Crystal record: Ba3O2Te (P-3m1)

This crystal was derived from Ba3O2S (P-3m1) by replacing S by Te.

We optimised the atoms and lattice with plane-wave HSE06 in VASP, keeping the symmetry. For comparison we relaxed it with r2SCAN (VASP) and the machine-learned potential MACE-MPA-0.

Computing times, on virtual CPUs of a shared Intel Xeon server
Method | k-points | One run
HSE06 (VASP) | 5×5×2 | not given
r2SCAN (VASP) | 8×8×3 | not given
rSCAN (GPAW) | 8×8×3 | 4 min on 2 CPUs
TASK (VASP) | 8×8×3 | not given
B1WC (VASP) | 4×4×2 | not given
MACE-MPA-0 | n/a | under 1 s on 1 CPU
One run is the wall time to compute the 6-atom cell from scratch, at fixed geometry with those k-points, plus any analysis of its bands, orbitals and charges, which differs between methods. Semilocal runs correct the energies, forces and stresses of HSE06 (VASP) for a coarse k-mesh, and a single run's time leaves them out.

Spin-orbit coupling is left out of the properties listed below, though the crystal holds Te.

data_Ba3O2Te
_symmetry_space_group_name_H-M 'P-3m1'
_symmetry_Int_Tables_number 164
_cell_length_a 4.197
_cell_length_b 4.197
_cell_length_c 10.643
_cell_angle_alpha 90
_cell_angle_beta 90
_cell_angle_gamma 120
loop_
_atom_site_label
_atom_site_fract_x
_atom_site_fract_y
_atom_site_fract_z
O1 0.6667 0.3333 0.1414
Te1 0 0 0.5
Ba1 0 0 0
Ba2 0.3333 0.6667 0.2819

Property | Method and value
Band gap (eV) | HSE06 gives 1.29, r2SCAN gives 0.87
Formation energy (eV/atom) | HSE06 gives −2.232, r2SCAN gives −2.388, MACE-MPA-0 gives −2.177
Volume per atom (Å³) | HSE06 gives 27.06, r2SCAN gives 27.27, MACE-MPA-0 gives 27.93
Bulk modulus (GPa) | MACE-MPA-0 gives 45

In HSE06 the gap is indirect; the valence edge is mainly Te p. Local-orbital LDA in the program PySCF disagrees on the band gap, giving 0.27 eV. TASK in the program VASP disagrees on the band gap, giving 1.78 eV. TASK in the program GPAW has no result, as it didn't converge within the allowed steps.

At 0 K, PBEsol in the program VASP finds a vibration that is very soft or unstable, though r2SCAN finds no imaginary vibration at the zone centre.